NaAg3Cl2Br2 (P4mm)

NaAg3Cl2Br2 was derived from LiAg3Cl2Br2 (P4mm; itself made from AgCl by substitution) by replacing Li by Na.

Method
We optimised the atoms and lattice with plane-wave PBE in VASP, keeping the symmetry. For comparison we relaxed it with the machine-learned potential PET-OMat-S.

Computing times, on virtual CPUs of a shared server
Method | k-points | One run
PBE (VASP) | 10×10×4 | 3.1 min on 2 CPUs
PET-OMat-S | n/a | under 1 s on 1 CPU
One run is the wall time to compute the 8-atom cell from scratch, at fixed geometry with those k-points, plus any analysis of its bands, orbitals and charges, which differs between methods.

The formation energy's elemental references include the Br2 molecule.

Structure
data_NaAg3Cl2Br2
_symmetry_space_group_name_H-M 'P4mm'
_symmetry_Int_Tables_number 99
_cell_length_a 4.059
_cell_length_b 4.059
_cell_length_c 11.575
_cell_angle_alpha 90
_cell_angle_beta 90
_cell_angle_gamma 90
loop_
_atom_site_label
_atom_site_fract_x
_atom_site_fract_y
_atom_site_fract_z
Na1 0.5 0.5 0.7597
Cl1 0 0 0.756
Cl2 0.5 0.5 0.9988
Br1 0 0 0.2434
Br2 0.5 0.5 0.4993
Ag1 0 0 0.9948
Ag2 0.5 0.5 0.2416
Ag3 0 0 0.5063

Na has 1 Br at 3.01 and 5 Cl at 2.77 to 2.87 Å.

Properties
Band gap (eV): PBE gives 0.78
Formation energy (eV/atom): PBE gives −0.756, PET-OMat-S gives −0.840
Volume per atom (Å³): PBE gives 23.84, PET-OMat-S gives 23.84
Bulk modulus (GPa): PET-OMat-S gives 34
Harmonic-mean electron mass (m_e): PBE gives 0.251
Harmonic-mean hole mass (m_e): PBE gives 0.60

In PBE the gap is indirect; the valence edge is mainly Ag d and Br p; the conduction edge is mainly Ag s.

Stability
At 0 K, PET-OMat-S finds a vibration that is very soft or unstable.